BaAu4As2 (C2/m)

The starting structure is a calculated one from the Alexandria database (agm005913265).

Method
Structure relaxed by r2SCAN in our DFT code. Also run on that structure: the hybrid HISS (our DFT code). Relaxed separately: PBEsol (our DFT code) and the machine-learned potential MACE-MPA-0.

Computing times, on virtual CPUs of a shared AMD EPYC server
Method | k-points | One run
r2SCAN (our DFT code) | 7×7×6 | 2.4 min on 1 CPU
r2SCAN (VASP) | 7×7×6 | not given
PBEsol (our DFT code) | 7×7×6 | 53 s on 1 CPU
r2SCAN+SOC (our DFT code) | 7×7×6 | 2.1 min on 2 CPUs
OFR2 (VASP) | 7×7×6 | not given
HSE06 (our DFT code) | 7×7×6 | 75 s on 8 CPUs
HISS (our DFT code) | 7×7×6 | 64 s on 8 CPUs
MACE-MPA-0 | n/a | under 1 s on 1 CPU
One run is the wall time to compute the 7-atom cell from scratch, at fixed geometry with those k-points, plus any analysis of its bands, orbitals and charges, which differs between methods.

HISS tends to make a metal's bands too wide and its moments too large, so a GGA is often nearer to measurement. HISS is a doubly range-separated hybrid on PBE, with exact exchange only at middle range. The density of states is a broadened average over interpolated bands, and can be 20% or more from the value at the Fermi level itself.

Properties
Property | r2SCAN | PBEsol | MACE-MPA-0 | HISS
Formation energy (eV/atom) | −0.384 | −0.306 | −0.334 | n/a
Volume per atom (Å³) | 24.74 | 23.24 | 25.64 | n/a
Bulk modulus (GPa) | n/a | n/a | 42 | n/a
Density of states at E_F (states/eV per atom) | 0.25 | 0.28 | n/a | 0.18
Highest phonon at Γ (cm⁻¹) | n/a | 213 | 181 | n/a

It has no band gap in r2SCAN, and the states at the Fermi level are mainly As p and Au d. It has none in HSE06 or HISS either.

Stability
At 0 K, PBEsol finds almost no stiffness against one strain.

Structure
Monoclinic, C2/m (No. 12), with a = 9.083 Å, b = 6.744 Å, c = 6.414 Å, β = 118.2°
As 4i (0.424, 0, 0.215)
Ba 2a (0, 0, 0)
Au 4h (0, 0.206, 1/2), 4i (0.709, 0, 0.262)